Magnetic moments of Mo3Ni2C (P4132)

The starting structure is that of Mo3Al2C (P4132), with Al replaced by Ni.

VASP relaxed the atoms and the lattice in PBE, with PBE PAW potentials (C, Ni_pv, Mo_pv), a 520 eV cutoff, Gaussian smearing of 0.1 eV and 4×4×4 k-points along the computed cell's own vectors. The spins are collinear and spin–orbit coupling is left out, so no moment has an orbital part. An atom's moment is the part within a sphere round it, so the atoms' moments needn't add up to the cell's.

Computing times, on virtual CPUs of a shared Intel Xeon server
Method | k-points | Work | Runs | Total CPU time
PBE (VASP) | 4×4×4 | 1 cell of 24 atoms, relaxed | 4 | 2.2 h
A total includes any relaxation, mostly from another method's geometry, and further runs for band edges, spin states, other properties or references, whose cells and meshes can differ.

The PBE formation energy is against the pure elements, each relaxed by the same method, and has no fitted corrections. In a test on known compounds, such values lay typically 0.05 eV per atom from measured enthalpies, and over 0.18 in one case of ten. It doesn't show whether the crystal is stable against other compounds.

The crystal is cubic (P4132). Its 24-atom cell in POSCAR format:
Mo3Ni2C
1.0
6.6789 0 0
0 6.6789 0
0 0 6.6789
C Ni Mo
4 8 12
Direct
0.875 0.125 0.625
0.125 0.625 0.875
0.625 0.875 0.125
0.375 0.375 0.375
0.5683 0.4317 0.9317
0.6817 0.6817 0.6817
0.9317 0.5683 0.4317
0.4317 0.9317 0.5683
0.1817 0.8183 0.3183
0.8183 0.3183 0.1817
0.3183 0.1817 0.8183
0.0683 0.0683 0.0683
0.625 0.2986 0.5486
0.7014 0.0486 0.875
0.5486 0.625 0.2986
0.9514 0.375 0.7986
0.2986 0.5486 0.625
0.4514 0.125 0.2014
0.0486 0.875 0.7014
0.7986 0.9514 0.375
0.2014 0.4514 0.125
0.875 0.7014 0.0486
0.375 0.7986 0.9514
0.125 0.2014 0.4514

Spin moments in μB, in the same order of atoms:
PBE: 0.00 0.00 0.00 0.00 0.00 0.00 0.00 0.00 0.00 0.00 0.00 0.00 0.00 0.00 0.00 0.00 0.00 0.00 0.00 0.00 0.00 0.00 0.00 0.00

Property | Method and value
Net spin moment of the 24-atom cell | PBE gives 0.00 μB
Formation energy | PBE gives −0.089 eV/atom
Volume | PBE gives 12.41 Å³ per atom

In PBE the state given has no atom with a moment of 0.1 μB or more, and no gap or one of under 0.1 eV. Its spins started with sizes of 1.5 μB on Ni. The crystal was first relaxed from a start with parallel spins, and two other patterns of signs were then tried at that geometry. Both ended with much the same moments as the first. An order that wasn't tried may lie lower. The relaxation kept the symmetry of the atoms and their starting spins. Any distortions of under 0.02 Å were then averaged out.